Sn2GaO (R3m)

This crystal was derived from Ti2GaN (R3m) by replacing N by O, then replacing Ti by Sn.

Our DFT code relaxed the cell in r2SCAN, with our DFT code's soft PAW datasets, plane waves to 500 eV, Gaussian smearing of 0.1 eV. That geometry also served for RPA@r2SCAN (VASP). A copy was also relaxed with the hybrid HSE06 (our DFT code) and PBEsol (our DFT code).

Computing times, on virtual CPUs of a shared AMD EPYC server
Method | k-points | One run
r2SCAN (our DFT code) | 14×14×14 | 2.2 min on 1 CPU
PBEsol (our DFT code) | 14×14×14 | 80 s on 1 CPU
r2SCAN+D3(BJ)-ATM (our DFT code) | 14×14×14 | 76 s on 1 CPU
HISS (our DFT code) | 11×11×11 | 97 s on 12 CPUs
HSE06 (our DFT code) | 11×11×11 | 60 s on 12 CPUs
RPA@r2SCAN (VASP) | n/a | not given
One run is the wall time to compute the 4-atom cell from scratch, at fixed geometry with those k-points, plus any analysis of its bands, orbitals and charges, which differs between methods. The RPA's time for a cell covers about twenty starts of its program, on the primitive cell and several k-meshes, which count as one run.

A machine-learned potential finds that this structure, once disturbed, distorts and gains at least 76 meV per atom. The RPA's numerical error is about 5 meV per atom in a crystal with a clear gap and 15 in one without, or at times three times that, so it doesn't resolve smaller differences. The Fermi velocity is from interpolated bands, which at times puts it 10 to 20% too low. HSE06 tends to make a metal's bands too wide and its moments too large, so a GGA is often nearer to measurement. The density of states is a broadened average over interpolated bands, and can be 20% or more from the value at the Fermi level itself.

Trigonal, R3m (No. 160, hexagonal axes), with a = 3.318 Å, c = 26.377 Å
O 3a (0, 0, 0.6379)
Sn 3a (0, 0, 0.0097), 3a (0, 0, 0.1882)
Ga 3a (0, 0, 0.4341)

Property | r2SCAN | HSE06 | PBEsol | RPA@r2SCAN
Formation energy (eV/atom) | −0.322 | −0.269 | −0.425 | −0.348
Volume per atom (Å³) | 20.96 | 21.71 | 20.01 | n/a
Density of states at E_F (states/eV per atom) | 0.36 | 0.37 | 0.37 | n/a
Highest phonon at Γ (cm⁻¹) | 392 | 403 | 361 | n/a
Mean Fermi velocity (10⁵ m/s) | 8.8 | 8.5 | 8.4 | n/a

It has no band gap in r2SCAN. It has none in HISS or HSE06 either.

At 0 K, r2SCAN finds no imaginary vibration at the zone centre, though the machine-learned potential MACE-MPA-0 finds a vibration that is very soft or unstable.